Relaxed structures: Ti2NbMn3

A uniaxial stress strained Ti2NbMn3 along [001]. Positive strain is tensile. The atoms and the rest of the lattice relaxed, so that the only stress is the imposed one.

Ti2NbMn3 (P4/mmm), relaxed in PBEsol (VASP):
{"group": "P4/mmm", "cell": {"a": 2.972, "c": 8.885}, "sites": [["Mn", "1d", 0.5, 0.5, 0.5], ["Mn", "2h", 0.5, 0.5, 0.1694], ["Nb", "1a", 0, 0, 0], ["Ti", "2g", 0, 0, 0.337]]}

Ti2NbMn3 (P4/mmm), relaxed in LDA (GPAW):
{"group": "P4/mmm", "cell": {"a": 2.945, "c": 8.806}, "sites": [["Mn", "1d", 0.5, 0.5, 0.5], ["Mn", "2h", 0.5, 0.5, 0.1697], ["Nb", "1a", 0, 0, 0], ["Ti", "2g", 0, 0, 0.337]]}

Ti2NbMn3 (P4/mmm), relaxed in SCAN (VASP):
{"group": "P4/mmm", "cell": {"a": 2.989, "c": 8.951}, "sites": [["Mn", "1d", 0.5, 0.5, 0.5], ["Mn", "2h", 0.5, 0.5, 0.1693], ["Nb", "1a", 0, 0, 0], ["Ti", "2g", 0, 0, 0.3377]]}

Ti2NbMn3 (P4/mmm), -0.75% uniaxial strain along [001], relaxed in r2SCAN (VASP):
{"group": "P4/mmm", "cell": {"a": 3.004, "c": 8.895}, "sites": [["Mn", "1d", 0.5, 0.5, 0.5], ["Mn", "2h", 0.5, 0.5, 0.1681], ["Nb", "1a", 0, 0, 0], ["Ti", "2g", 0, 0, 0.3369]]}

Ti2NbMn3 (P4/mmm), -0.75% uniaxial strain along [001], relaxed in PBEsol (VASP):
{"group": "P4/mmm", "cell": {"a": 2.978, "c": 8.818}, "sites": [["Mn", "1d", 0.5, 0.5, 0.5], ["Mn", "2h", 0.5, 0.5, 0.1695], ["Nb", "1a", 0, 0, 0], ["Ti", "2g", 0, 0, 0.337]]}

Ti2NbMn3 (P4/mmm), -0.75% uniaxial strain along [001], relaxed in LDA (GPAW):
{"group": "P4/mmm", "cell": {"a": 2.951, "c": 8.74}, "sites": [["Mn", "1d", 0.5, 0.5, 0.5], ["Mn", "2h", 0.5, 0.5, 0.1699], ["Nb", "1a", 0, 0, 0], ["Ti", "2g", 0, 0, 0.3371]]}

Ti2NbMn3 (P4/mmm), -1.5% uniaxial strain along [001], relaxed in r2SCAN (VASP):
{"group": "P4/mmm", "cell": {"a": 3.009, "c": 8.828}, "sites": [["Mn", "1d", 0.5, 0.5, 0.5], ["Mn", "2h", 0.5, 0.5, 0.1683], ["Nb", "1a", 0, 0, 0], ["Ti", "2g", 0, 0, 0.337]]}

Ti2NbMn3 (P4/mmm), -1.5% uniaxial strain along [001], relaxed in PBEsol (VASP):
{"group": "P4/mmm", "cell": {"a": 2.983, "c": 8.752}, "sites": [["Mn", "1d", 0.5, 0.5, 0.5], ["Mn", "2h", 0.5, 0.5, 0.1697], ["Nb", "1a", 0, 0, 0], ["Ti", "2g", 0, 0, 0.3371]]}

Ti2NbMn3 (P4/mmm), -1.5% uniaxial strain along [001], relaxed in LDA (GPAW):
{"group": "P4/mmm", "cell": {"a": 2.957, "c": 8.674}, "sites": [["Mn", "1d", 0.5, 0.5, 0.5], ["Mn", "2h", 0.5, 0.5, 0.17], ["Nb", "1a", 0, 0, 0], ["Ti", "2g", 0, 0, 0.3371]]}

Ti2NbMn3 (P4/mmm), -2.25% uniaxial strain along [001], relaxed in r2SCAN (VASP):
{"group": "P4/mmm", "cell": {"a": 3.015, "c": 8.761}, "sites": [["Mn", "1d", 0.5, 0.5, 0.5], ["Mn", "2h", 0.5, 0.5, 0.1685], ["Nb", "1a", 0, 0, 0], ["Ti", "2g", 0, 0, 0.337]]}

Ti2NbMn3 (P4/mmm), -2.25% uniaxial strain along [001], relaxed in PBEsol (VASP):
{"group": "P4/mmm", "cell": {"a": 2.989, "c": 8.685}, "sites": [["Mn", "1d", 0.5, 0.5, 0.5], ["Mn", "2h", 0.5, 0.5, 0.1699], ["Nb", "1a", 0, 0, 0], ["Ti", "2g", 0, 0, 0.3371]]}

Ti2NbMn3 (P4/mmm), -2.25% uniaxial strain along [001], relaxed in LDA (GPAW):
{"group": "P4/mmm", "cell": {"a": 2.962, "c": 8.608}, "sites": [["Mn", "1d", 0.5, 0.5, 0.5], ["Mn", "2h", 0.5, 0.5, 0.1701], ["Nb", "1a", 0, 0, 0], ["Ti", "2g", 0, 0, 0.3372]]}

Ti2NbMn3 (P4/mmm), -2.25% uniaxial strain along [001], relaxed in SCAN (VASP):
{"group": "P4/mmm", "cell": {"a": 3.006, "c": 8.75}, "sites": [["Mn", "1d", 0.5, 0.5, 0.5], ["Mn", "2h", 0.5, 0.5, 0.1698], ["Nb", "1a", 0, 0, 0], ["Ti", "2g", 0, 0, 0.3376]]}

Ti2NbMn3 (P4/mmm), -2.25% uniaxial strain along [001], other dimensions held, relaxed in r2SCAN (VASP):
{"group": "P4/mmm", "cell": {"a": 2.998, "c": 8.761}, "sites": [["Mn", "1d", 0.5, 0.5, 0.5], ["Mn", "2h", 0.5, 0.5, 0.1686], ["Nb", "1a", 0, 0, 0], ["Ti", "2g", 0, 0, 0.3371]]}

Ti2NbMn3 (P4/mmm), -2.25% uniaxial strain along [001], other dimensions held, relaxed in PBEsol (VASP):
{"group": "P4/mmm", "cell": {"a": 2.972, "c": 8.685}, "sites": [["Mn", "1d", 0.5, 0.5, 0.5], ["Mn", "2h", 0.5, 0.5, 0.1701], ["Nb", "1a", 0, 0, 0], ["Ti", "2g", 0, 0, 0.3372]]}

Ti2NbMn3 (P4/mmm), -2.25% uniaxial strain along [001], other dimensions held, relaxed in LDA (GPAW):
{"group": "P4/mmm", "cell": {"a": 2.946, "c": 8.608}, "sites": [["Mn", "1d", 0.5, 0.5, 0.5], ["Mn", "2h", 0.5, 0.5, 0.1703], ["Nb", "1a", 0, 0, 0], ["Ti", "2g", 0, 0, 0.3372]]}
